Monoclinic Gd6As2PSb3 from first principles

This crystal was modelled from La2AsSb (R-3m) by replacing 33.3% of the As by P in an ordered pattern, then replacing La by Gd.

Method
PBEsol: plane-wave DFT (our DFT code), gave the structure
HSE06: hybrid DFT (our DFT code), relaxed for itself

Computing times, on virtual CPUs of a shared AMD EPYC server
Method | k-points | One run
PBEsol (our DFT code) | 6×6×5 | 2.6 min on 2 CPUs
HSE06 (our DFT code) | 6×6×5 | 2.2 min on 16 CPUs
HSE12 (our DFT code) | 6×6×5 | 2.7 min on 16 CPUs
One run is the wall time to compute the 12-atom cell from scratch, at fixed geometry with those k-points, plus any analysis of its bands, orbitals and charges, which differs between methods.

The formation energy's elemental references include orthorhombic P. PBEsol: Without U the 4f levels lie too near the Fermi level. HSE06: An open 4f shell can settle in one of several states, which need not be the lowest. HSE06 tends to make a metal's bands too wide and its moments too large, so a GGA is often nearer to measurement. Bulk Gd6As2PSb3 was computed with parallel spins. At its relaxed geometry under PBEsol, the lower of two antiparallel starts ends within 15 meV per magnetic atom, so the true order is left open.

Structure
data_Gd6As2PSb3
_symmetry_space_group_name_H-M 'C2/m'
_symmetry_Int_Tables_number 12
_cell_length_a 7.26
_cell_length_b 12.573
_cell_length_c 7.362
_cell_angle_alpha 90
_cell_angle_beta 109.19
_cell_angle_gamma 90
loop_
_atom_site_label
_atom_site_fract_x
_atom_site_fract_y
_atom_site_fract_z
P1 0 0.5 0.5
As1 0 0.1664 0.5
Sb1 0 0 0
Sb2 0 0.3315 0
Gd1 0.2591 0.1644 0.2703
Gd2 0.2483 0 0.7315

Stability
At 0 K, PBEsol finds no imaginary vibration at the zone centre.

Properties
Property | PBEsol | HSE06
Formation energy (eV/atom) | −1.373 | −1.504
Spin moment per atom (μB) | 3.49 | 3.50
Volume per atom (Å³) | 26.45 | 27.63
Bulk modulus (GPa) | 70 | n/a

It has no band gap in PBEsol. It has none in HSE06 or HSE12 either. OFR2 in the program VASP has no result, as it failed a test of convergence.